Relaxed structures: SrSn5Te6

In SrSn5Te6, one Sn atom in 15 (site 3 of 3) was replaced by Al or Ga. All runs used one cell of 36 atoms, in which the atoms and the lattice relaxed.

SrSn5Te6 (C2/m), relaxed in r2SCAN+rVV10:
{"group": "C2/m", "cell": {"a": 7.862, "b": 13.572, "c": 7.877, "beta": 109.76}, "sites": [["Sn", "2d", 0, 0.5, 0.5], ["Sn", "4g", 0, 0.3343, 0], ["Sn", "4h", 0, 0.1663, 0.5], ["Sr", "2a", 0, 0, 0], ["Te", "4i", 0.2408, 0.5, 0.2498], ["Te", "8j", 0.2439, 0.3289, 0.7444]]}

Al substituting for Sn (site 3 of 3) in SrSn5Te6 (C2/m), 1 in 15, relaxed in r2SCAN (doubtful: the cells may differ in a second way, such as a distortion that only some of them made, so their differences needn't come from the stated change):
36
Lattice="1.2905 -6.8486 7.4326 1.2905 6.8486 7.4326 -10.5319 0 7.4813" pbc="T T T"
Sn -1.385 2.238 3.776
Te 0.138 -4.457 5.522
Te 0.061 0.059 5.591
Sr -2.65 0.017 7.449
Sn -2.65 4.519 7.449
Sn 1.239 -2.338 7.497
Sr -10.505 -0.022 7.529
Sn -6.662 2.193 7.51
Te -1.416 -6.796 9.317
Te -1.225 -2.3 9.318
Te -5.362 0.059 9.306
Te -1.342 2.4 9.341
Te -5.438 -4.457 9.375
Te -5.249 4.55 9.366
Te -9.182 -2.389 9.518
Sn 0.003 -0.143 11.141
Sn -3.916 2.238 11.122
Sn 0.076 4.518 11.103
Sn -4.086 -2.33 11.227
Sn -7.916 -0.154 11.189
Sn -4.013 6.705 11.189
Te -6.652 -6.61 12.893
Te -6.65 -2.389 12.861
Te -2.668 -4.449 12.989
Te 1.239 -2.298 12.964
Te -2.594 0.052 13.013
Te -6.654 2.411 13.046
Te -2.785 4.549 13.012
Sn -5.249 4.511 14.833
Sr -5.328 -0.022 14.85
Sn -9.171 2.193 14.869
Sn -1.36 2.168 14.881
Te -7.888 -4.437 16.766
Te -7.89 0.239 16.918
Sn -6.626 -2.272 18.622
Al -6.626 2.242 18.622

Al substituting for Sn (site 3 of 3) in SrSn5Te6 (C2/m), 1 in 15, relaxed in PBEsol:
36
Lattice="1.2722 -6.7149 7.3376 1.2722 6.7149 7.3376 -10.3532 0 7.3806" pbc="T T T"
Sn -1.269 -2.216 3.665
Sn -1.316 2.201 3.686
Te 0.124 -4.436 5.426
Te 0.068 -0.008 5.521
Te -0.046 4.398 5.471
Sn -2.603 -4.451 7.352
Sr -2.603 -0.015 7.352
Sn -2.603 4.475 7.352
Te -1.255 -2.31 9.217
Te -5.274 -0.008 9.183
Te -1.282 2.289 9.239
Te -5.16 4.398 9.232
Te -5.33 -4.436 9.278
Sn -3.944 -6.674 11.009
Sn -3.937 -2.216 11.039
Sn -7.779 0.006 11.042
Sn 0.01 0.04 11.032
Sn -3.889 2.201 11.018
Te -6.588 -2.417 12.725
Te -6.52 -6.577 12.755
Te -2.652 -4.426 12.803
Te -6.53 2.309 12.842
Te -2.679 4.405 12.825
Te -2.537 -0.023 12.852
Sr -5.231 -0.066 14.645
Sn -5.237 4.54 14.638
Sn -5.228 -4.462 14.706
Sn -9.059 2.253 14.716
Sn -9.049 -2.175 14.784
Sr -9.056 6.649 14.777
Te -0.124 -0.023 16.527
Te -7.756 -4.406 16.58
Te -7.766 0.138 16.667
Te -7.699 4.298 16.697
Sn -6.507 -2.187 18.38
Al -6.507 2.217 18.38

Al substituting for Sn (site 3 of 3) in SrSn5Te6 (C2/m), 1 in 15, relaxed in r2SCAN+rVV10:
36
Lattice="1.2839 -6.7563 7.3958 1.2839 6.7563 7.3958 -10.4376 0 7.4373" pbc="T T T"
Sn -1.237 -2.261 3.663
Sn -1.344 2.23 3.742
Te 0.122 -4.447 5.48
Te -0.045 4.447 5.514
Te 0.068 0.008 5.568
Sr -2.623 -0.006 7.41
Sn 1.271 -2.23 7.479
Sr -10.405 -0.05 7.49
Sn -6.573 2.23 7.461
Te -5.368 -4.447 9.339
Te -1.242 -2.306 9.281
Te -5.314 0.008 9.251
Te -1.299 2.311 9.315
Te -5.201 4.447 9.305
Te -9.069 -2.404 9.445
Sn -7.842 -0.057 11.128
Sn 0.005 0.002 11.102
Sn -3.902 2.23 11.078
Sn -4.01 -2.261 11.157
Te -6.568 -6.597 12.847
Te -6.615 -2.404 12.812
Te -2.663 -4.445 12.901
Te -2.721 4.45 12.934
Te -2.562 -0.005 12.962
Te -6.587 2.336 12.953
Sn -5.233 4.527 14.737
Sn -1.339 -2.235 14.806
Sr -5.279 -0.05 14.767
Sn -9.112 2.23 14.796
Sn -1.339 2.237 14.806
Te -0.117 -0.005 16.65
Te -7.813 -4.42 16.699
Te -7.832 0.159 16.805
Sn -6.558 -2.208 18.524
Sn -2.683 0.002 18.509
Al -6.558 2.227 18.524

Ga substituting for Sn (site 3 of 3) in SrSn5Te6 (C2/m), 1 in 15, relaxed in r2SCAN (doubtful: the cells may differ in a second way, such as a distortion that only some of them made, so their differences needn't come from the stated change):
36
Lattice="1.3394 -6.7786 7.439 1.3394 6.7786 7.439 -10.5739 0 7.4261" pbc="T T T"
Sn -1.29 -2.251 3.752
Te 0.087 -0.064 5.576
Te -7.849 -0.044 5.57
Te -0.017 4.413 5.554
Sn -2.632 -4.505 7.435
Sn -6.658 -2.145 7.429
Sr -2.632 -0.034 7.435
Sn 1.343 2.328 7.498
Te -1.286 -2.383 9.323
Te -5.35 -0.064 9.293
Te -1.254 2.278 9.336
Te -5.246 4.413 9.316
Te -1.372 6.732 9.289
Te -5.215 -4.505 9.356
Te -9.2 2.277 9.36
Sn -3.962 -6.639 11.134
Sn 0.031 -4.49 11.129
Sn -3.973 -2.251 11.117
Sn -7.919 0.092 11.148
Sn 0.038 0.14 11.174
Sn -3.955 2.289 11.179
Te -6.637 2.277 12.935
Te -2.67 -4.501 12.973
Te -6.625 -2.376 13.002
Te -2.552 -0.046 13.019
Te 1.291 2.274 12.953
Te -2.638 4.396 12.986
Sn -5.267 -4.451 14.81
Sn -1.292 -2.157 14.874
Sn -9.179 -2.145 14.867
Sr -5.272 -0.017 14.874
Sr -9.226 6.761 14.861
Te -7.988 -0.044 16.726
Te -7.873 4.403 16.733
Sn -6.579 -2.218 18.587
Ga -6.579 2.257 18.587

Ga substituting for Sn (site 3 of 3) in SrSn5Te6 (C2/m), 1 in 15, relaxed in PBEsol:
36
Lattice="1.2984 -6.6815 7.3265 1.2984 6.6815 7.3265 -10.4168 0 7.3439" pbc="T T T"
Sn -1.272 -2.215 3.672
Sn -1.308 2.197 3.655
Te -0.022 -4.385 5.459
Te 0.074 -0.004 5.5
Te -0.04 4.381 5.458
Sn -2.607 -4.437 7.332
Sr -2.607 -0.012 7.332
Te -5.192 -4.385 9.205
Te -1.267 -2.289 9.21
Te -5.288 -0.004 9.165
Te -9.071 2.286 9.222
Te -1.271 2.284 9.203
Te -5.173 4.381 9.207
Sn -3.941 -2.215 10.993
Sn -7.815 -0.058 11.004
Sn 0.024 0.042 11.026
Sn -3.905 2.197 11.01
Te -6.446 -6.656 12.812
Te -2.644 -4.397 12.788
Te -6.567 -2.318 12.787
Te -2.542 -0.009 12.831
Te -6.559 2.286 12.786
Te -2.648 4.392 12.781
Sn -5.231 -4.451 14.637
Sn -5.251 4.487 14.63
Sn -9.081 -2.194 14.706
Sn -1.308 -2.213 14.659
Sr -5.226 -0.012 14.661
Sn -9.101 2.231 14.698
Sr -9.106 6.67 14.674
Te -7.886 0.025 16.523
Te -0.074 -0.009 16.487
Te -7.765 4.364 16.548
Sn -6.517 -2.188 18.331
Sn -2.641 0.042 18.291
Ga -6.517 2.187 18.331

Ga substituting for Sn (site 3 of 3) in SrSn5Te6 (C2/m), 1 in 15, relaxed in r2SCAN+rVV10:
36
Lattice="1.3386 -6.6953 7.3967 1.3386 6.6953 7.3967 -10.5064 0 7.373" pbc="T T T"
Sn -1.268 -2.229 3.706
Te -7.797 0.003 5.53
Te -0.024 4.398 5.502
Te 0.095 -0.018 5.552
Sn -6.593 -2.175 7.346
Sn -2.61 -4.457 7.389
Sr -10.494 -0.005 7.372
Sr -2.61 -0.021 7.389
Te -5.314 -0.018 9.226
Te -5.193 -4.416 9.287
Te -1.249 -2.309 9.286
Te -9.132 2.281 9.281
Te -1.253 2.282 9.277
Te -5.196 4.398 9.276
Sn -3.937 -6.637 11.048
Sn 0.024 -4.471 11.081
Sn -3.951 -2.229 11.072
Sn -7.863 -0.038 11.075
Sn 0.056 0.058 11.126
Sn -3.905 2.224 11.094
Te -2.628 -4.413 12.897
Te -6.585 -2.32 12.89
Te -2.524 -0.008 12.947
Te -6.594 2.281 12.87
Te 1.313 2.279 12.887
Te -2.632 4.386 12.888
Sn -5.238 -4.458 14.741
Sn -9.133 -2.175 14.804
Sn -1.271 -2.193 14.786
Sr -5.231 -0.005 14.779
Sn -9.149 2.237 14.807
Te -7.929 0.003 16.621
Te -0.018 -0.008 16.624
Te -7.803 4.376 16.657
Sn -6.524 -2.208 18.472
Ga -6.524 2.212 18.472
